Relaxed structures: Zr6NiGe2

In Zr6NiGe2, a fraction x of the Zr atoms was replaced by Ta. Every composition used one cell of 9 atoms with 6 of these sites, and the atoms and the lattice relaxed.

Zr4Ta2NiGe2 (Amm2), relaxed in PBEsol (VASP):
{"group": "Amm2", "cell": {"a": 3.459, "b": 12.824, "c": 7.304}, "sites": [["Ge", "4e", 0.5, 0.1691, 0.501], ["Ni", "2a", 0, 0, 0.0004], ["Ta", "4d", 0, 0.2055, 0.7939], ["Zr", "2a", 0, 0, 0.4124], ["Zr", "2b", 0.5, 0, 0.7485], ["Zr", "4e", 0.5, 0.1289, 0.1245]]}

Zr3Ta3NiGe2 (P-62m), relaxed in PBEsol (VASP):
{"group": "P-62m", "cell": {"a": 7.276, "c": 3.437}, "sites": [["Ge", "2d", "1/3", "2/3", 0.5], ["Ni", "1a", 0, 0, 0], ["Ta", "3f", 0, 0.5879, 0], ["Zr", "3g", 0, 0.2545, 0.5]]}

ZrTa5NiGe2 (Amm2), relaxed in PBEsol (VASP):
{"group": "Amm2", "cell": {"a": 3.454, "b": 12.242, "c": 7.084}, "sites": [["Ge", "4e", 0.5, 0.1664, 0.4987], ["Ni", "2a", 0, 0, 0.006], ["Ta", "2a", 0, 0, 0.4004], ["Ta", "4d", 0, 0.2085, 0.7961], ["Ta", "4e", 0.5, 0.1266, 0.1263], ["Zr", "2b", 0.5, 0, 0.7514]]}

Ta6NiGe2 (P-62m), relaxed in PBEsol (VASP):
{"group": "P-62m", "cell": {"a": 7.0, "c": 3.439}, "sites": [["Ge", "2d", "1/3", "2/3", 0.5], ["Ni", "1a", 0, 0, 0], ["Ta", "3f", 0, 0.5919, 0], ["Ta", "3g", 0, 0.2497, 0.5]]}
